Relaxed structures: Pb3SnSeTe3

In Pb3SnSeTe3, every Pb atom was replaced by Zn, Ge, Cd or Hg. Each began in the structure of Pb3SnSeTe3, and the atoms and the lattice relaxed within its symmetry.

Pb3SnSeTe3 (P4/mmm), relaxed in OFR2 (VASP):
{"group": "P4/mmm", "cell": {"a": 4.481, "c": 12.648}, "sites": [["Pb", "1b", 0, 0, 0.5], ["Pb", "2h", 0.5, 0.5, 0.2577], ["Se", "1d", 0.5, 0.5, 0.5], ["Sn", "1a", 0, 0, 0], ["Te", "1c", 0.5, 0.5, 0], ["Te", "2g", 0, 0, 0.2471]]}

Pb3SnSeTe3 (P4/mmm), relaxed in HSEsol (our DFT code):
{"group": "P4/mmm", "cell": {"a": 4.471, "c": 12.62}, "sites": [["Pb", "1b", 0, 0, 0.5], ["Pb", "2h", 0.5, 0.5, 0.2576], ["Se", "1d", 0.5, 0.5, 0.5], ["Sn", "1a", 0, 0, 0], ["Te", "1c", 0.5, 0.5, 0], ["Te", "2g", 0, 0, 0.2472]]}

Pb3SnSeTe3 (P4/mmm), relaxed in HSE06 (our DFT code):
{"group": "P4/mmm", "cell": {"a": 4.527, "c": 12.774}, "sites": [["Pb", "1b", 0, 0, 0.5], ["Pb", "2h", 0.5, 0.5, 0.2573], ["Se", "1d", 0.5, 0.5, 0.5], ["Sn", "1a", 0, 0, 0], ["Te", "1c", 0.5, 0.5, 0], ["Te", "2g", 0, 0, 0.2475]]}

Zn3SnSeTe3 (P4/mmm), unstable to distortion according to a learned potential, relaxed in PBEsol (our DFT code):
{"group": "P4/mmm", "cell": {"a": 4.102, "c": 11.394}, "sites": [["Se", "1d", 0.5, 0.5, 0.5], ["Sn", "1a", 0, 0, 0], ["Te", "1c", 0.5, 0.5, 0], ["Te", "2g", 0, 0, 0.2654], ["Zn", "1b", 0, 0, 0.5], ["Zn", "2h", 0.5, 0.5, 0.2744]]}

Zn3SnSeTe3 (P4/mmm), unstable to distortion according to a learned potential, relaxed in OFR2 (VASP):
{"group": "P4/mmm", "cell": {"a": 4.105, "c": 11.413}, "sites": [["Se", "1d", 0.5, 0.5, 0.5], ["Sn", "1a", 0, 0, 0], ["Te", "1c", 0.5, 0.5, 0], ["Te", "2g", 0, 0, 0.2654], ["Zn", "1b", 0, 0, 0.5], ["Zn", "2h", 0.5, 0.5, 0.2746]]}

Zn3SnSeTe3 (P4/mmm), unstable to distortion according to a learned potential, relaxed in HSEsol (our DFT code):
{"group": "P4/mmm", "cell": {"a": 4.096, "c": 11.425}, "sites": [["Se", "1d", 0.5, 0.5, 0.5], ["Sn", "1a", 0, 0, 0], ["Te", "1c", 0.5, 0.5, 0], ["Te", "2g", 0, 0, 0.265], ["Zn", "1b", 0, 0, 0.5], ["Zn", "2h", 0.5, 0.5, 0.2762]]}

Zn3SnSeTe3 (P4/mmm), unstable to distortion according to a learned potential, relaxed in HSE06 (our DFT code):
{"group": "P4/mmm", "cell": {"a": 4.144, "c": 11.578}, "sites": [["Se", "1d", 0.5, 0.5, 0.5], ["Sn", "1a", 0, 0, 0], ["Te", "1c", 0.5, 0.5, 0], ["Te", "2g", 0, 0, 0.2653], ["Zn", "1b", 0, 0, 0.5], ["Zn", "2h", 0.5, 0.5, 0.2777]]}

Ge3SnSeTe3 (P4/mmm), unstable to distortion according to a learned potential, relaxed in PBEsol (our DFT code):
{"group": "P4/mmm", "cell": {"a": 4.208, "c": 11.861}, "sites": [["Ge", "1b", 0, 0, 0.5], ["Ge", "2h", 0.5, 0.5, 0.2639], ["Se", "1d", 0.5, 0.5, 0.5], ["Sn", "1a", 0, 0, 0], ["Te", "1c", 0.5, 0.5, 0], ["Te", "2g", 0, 0, 0.258]]}

Ge3SnSeTe3 (P4/mmm), unstable to distortion according to a learned potential, relaxed in OFR2 (VASP):
{"group": "P4/mmm", "cell": {"a": 4.208, "c": 11.86}, "sites": [["Ge", "1b", 0, 0, 0.5], ["Ge", "2h", 0.5, 0.5, 0.2638], ["Se", "1d", 0.5, 0.5, 0.5], ["Sn", "1a", 0, 0, 0], ["Te", "1c", 0.5, 0.5, 0], ["Te", "2g", 0, 0, 0.258]]}

Ge3SnSeTe3 (P4/mmm), unstable to distortion according to a learned potential, relaxed in HSEsol (our DFT code):
{"group": "P4/mmm", "cell": {"a": 4.203, "c": 11.844}, "sites": [["Ge", "1b", 0, 0, 0.5], ["Ge", "2h", 0.5, 0.5, 0.2641], ["Se", "1d", 0.5, 0.5, 0.5], ["Sn", "1a", 0, 0, 0], ["Te", "1c", 0.5, 0.5, 0], ["Te", "2g", 0, 0, 0.2579]]}

Ge3SnSeTe3 (P4/mmm), unstable to distortion according to a learned potential, relaxed in HSE06 (our DFT code):
{"group": "P4/mmm", "cell": {"a": 4.249, "c": 11.974}, "sites": [["Ge", "1b", 0, 0, 0.5], ["Ge", "2h", 0.5, 0.5, 0.2645], ["Se", "1d", 0.5, 0.5, 0.5], ["Sn", "1a", 0, 0, 0], ["Te", "1c", 0.5, 0.5, 0], ["Te", "2g", 0, 0, 0.2581]]}

Cd3SnSeTe3 (P4/mmm), unstable to distortion according to a learned potential, relaxed in PBEsol (our DFT code):
{"group": "P4/mmm", "cell": {"a": 4.251, "c": 11.886}, "sites": [["Cd", "1b", 0, 0, 0.5], ["Cd", "2h", 0.5, 0.5, 0.265], ["Se", "1d", 0.5, 0.5, 0.5], ["Sn", "1a", 0, 0, 0], ["Te", "1c", 0.5, 0.5, 0], ["Te", "2g", 0, 0, 0.2575]]}

Cd3SnSeTe3 (P4/mmm), unstable to distortion according to a learned potential, relaxed in OFR2 (VASP):
{"group": "P4/mmm", "cell": {"a": 4.26, "c": 11.921}, "sites": [["Cd", "1b", 0, 0, 0.5], ["Cd", "2h", 0.5, 0.5, 0.265], ["Se", "1d", 0.5, 0.5, 0.5], ["Sn", "1a", 0, 0, 0], ["Te", "1c", 0.5, 0.5, 0], ["Te", "2g", 0, 0, 0.2575]]}

Cd3SnSeTe3 (P4/mmm), unstable to distortion according to a learned potential, relaxed in HSEsol (our DFT code):
{"group": "P4/mmm", "cell": {"a": 4.248, "c": 11.871}, "sites": [["Cd", "1b", 0, 0, 0.5], ["Cd", "2h", 0.5, 0.5, 0.2653], ["Se", "1d", 0.5, 0.5, 0.5], ["Sn", "1a", 0, 0, 0], ["Te", "1c", 0.5, 0.5, 0], ["Te", "2g", 0, 0, 0.2582]]}

Cd3SnSeTe3 (P4/mmm), unstable to distortion according to a learned potential, relaxed in HSE06 (our DFT code):
{"group": "P4/mmm", "cell": {"a": 4.304, "c": 12.019}, "sites": [["Cd", "1b", 0, 0, 0.5], ["Cd", "2h", 0.5, 0.5, 0.2661], ["Se", "1d", 0.5, 0.5, 0.5], ["Sn", "1a", 0, 0, 0], ["Te", "1c", 0.5, 0.5, 0], ["Te", "2g", 0, 0, 0.2585]]}

Hg3SnSeTe3 (P4/mmm), unstable to distortion according to a learned potential, relaxed in PBEsol (our DFT code):
{"group": "P4/mmm", "cell": {"a": 4.261, "c": 11.884}, "sites": [["Hg", "1b", 0, 0, 0.5], ["Hg", "2h", 0.5, 0.5, 0.2627], ["Se", "1d", 0.5, 0.5, 0.5], ["Sn", "1a", 0, 0, 0], ["Te", "1c", 0.5, 0.5, 0], ["Te", "2g", 0, 0, 0.2566]]}

Hg3SnSeTe3 (P4/mmm), unstable to distortion according to a learned potential, relaxed in OFR2 (VASP):
{"group": "P4/mmm", "cell": {"a": 4.273, "c": 11.929}, "sites": [["Hg", "1b", 0, 0, 0.5], ["Hg", "2h", 0.5, 0.5, 0.2633], ["Se", "1d", 0.5, 0.5, 0.5], ["Sn", "1a", 0, 0, 0], ["Te", "1c", 0.5, 0.5, 0], ["Te", "2g", 0, 0, 0.2559]]}

Hg3SnSeTe3 (P4/mmm), unstable to distortion according to a learned potential, relaxed in HSEsol (our DFT code):
{"group": "P4/mmm", "cell": {"a": 4.255, "c": 11.836}, "sites": [["Hg", "1b", 0, 0, 0.5], ["Hg", "2h", 0.5, 0.5, 0.2638], ["Se", "1d", 0.5, 0.5, 0.5], ["Sn", "1a", 0, 0, 0], ["Te", "1c", 0.5, 0.5, 0], ["Te", "2g", 0, 0, 0.2572]]}

Hg3SnSeTe3 (P4/mmm), unstable to distortion according to a learned potential, relaxed in HSE06 (our DFT code):
{"group": "P4/mmm", "cell": {"a": 4.31, "c": 11.99}, "sites": [["Hg", "1b", 0, 0, 0.5], ["Hg", "2h", 0.5, 0.5, 0.2647], ["Se", "1d", 0.5, 0.5, 0.5], ["Sn", "1a", 0, 0, 0], ["Te", "1c", 0.5, 0.5, 0], ["Te", "2g", 0, 0, 0.2571]]}

Hg3SnSeTe3 (P4/mmm), unstable to distortion according to a learned potential, relaxed in LDA (CP2K):
{"group": "P4/mmm", "cell": {"a": 4.23, "c": 11.848}, "sites": [["Hg", "1b", 0, 0, 0.5], ["Hg", "2h", 0.5, 0.5, 0.2621], ["Se", "1d", 0.5, 0.5, 0.5], ["Sn", "1a", 0, 0, 0], ["Te", "1c", 0.5, 0.5, 0], ["Te", "2g", 0, 0, 0.2559]]}

Hg3SnSeTe3 (P4/mmm), held on the lattice of Pb3SnSeTe3, relaxed in r2SCAN (our DFT code):
{"group": "P4/mmm", "cell": {"a": 4.533, "c": 12.827}, "sites": [["Hg", "1b", 0, 0, 0.5], ["Hg", "2h", 0.5, 0.5, 0.2794], ["Se", "1d", 0.5, 0.5, 0.5], ["Sn", "1a", 0, 0, 0], ["Te", "1c", 0.5, 0.5, 0], ["Te", "2g", 0, 0, 0.266]]}

Hg3SnSeTe3 (P4/mmm), held on the lattice of Pb3SnSeTe3, relaxed in PBEsol (our DFT code):
{"group": "P4/mmm", "cell": {"a": 4.472, "c": 12.657}, "sites": [["Hg", "1b", 0, 0, 0.5], ["Hg", "2h", 0.5, 0.5, 0.2747], ["Se", "1d", 0.5, 0.5, 0.5], ["Sn", "1a", 0, 0, 0], ["Te", "1c", 0.5, 0.5, 0], ["Te", "2g", 0, 0, 0.2641]]}

Hg3SnSeTe3 (P4/mmm), held on the lattice of Pb3SnSeTe3, relaxed in OFR2 (VASP):
{"group": "P4/mmm", "cell": {"a": 4.478, "c": 12.671}, "sites": [["Hg", "1b", 0, 0, 0.5], ["Hg", "2h", 0.5, 0.5, 0.2746], ["Se", "1d", 0.5, 0.5, 0.5], ["Sn", "1a", 0, 0, 0], ["Te", "1c", 0.5, 0.5, 0], ["Te", "2g", 0, 0, 0.2622]]}

Hg3SnSeTe3 (P4/mmm), held on the lattice of Pb3SnSeTe3, relaxed in HSEsol (our DFT code):
{"group": "P4/mmm", "cell": {"a": 4.469, "c": 12.642}, "sites": [["Hg", "1b", 0, 0, 0.5], ["Hg", "2h", 0.5, 0.5, 0.2786], ["Se", "1d", 0.5, 0.5, 0.5], ["Sn", "1a", 0, 0, 0], ["Te", "1c", 0.5, 0.5, 0], ["Te", "2g", 0, 0, 0.2664]]}

Hg3SnSeTe3 (P4/mmm), held on the lattice of Pb3SnSeTe3, relaxed in HSE06 (our DFT code):
{"group": "P4/mmm", "cell": {"a": 4.523, "c": 12.8}, "sites": [["Hg", "1b", 0, 0, 0.5], ["Hg", "2h", 0.5, 0.5, 0.2806], ["Se", "1d", 0.5, 0.5, 0.5], ["Sn", "1a", 0, 0, 0], ["Te", "1c", 0.5, 0.5, 0], ["Te", "2g", 0, 0, 0.2675]]}
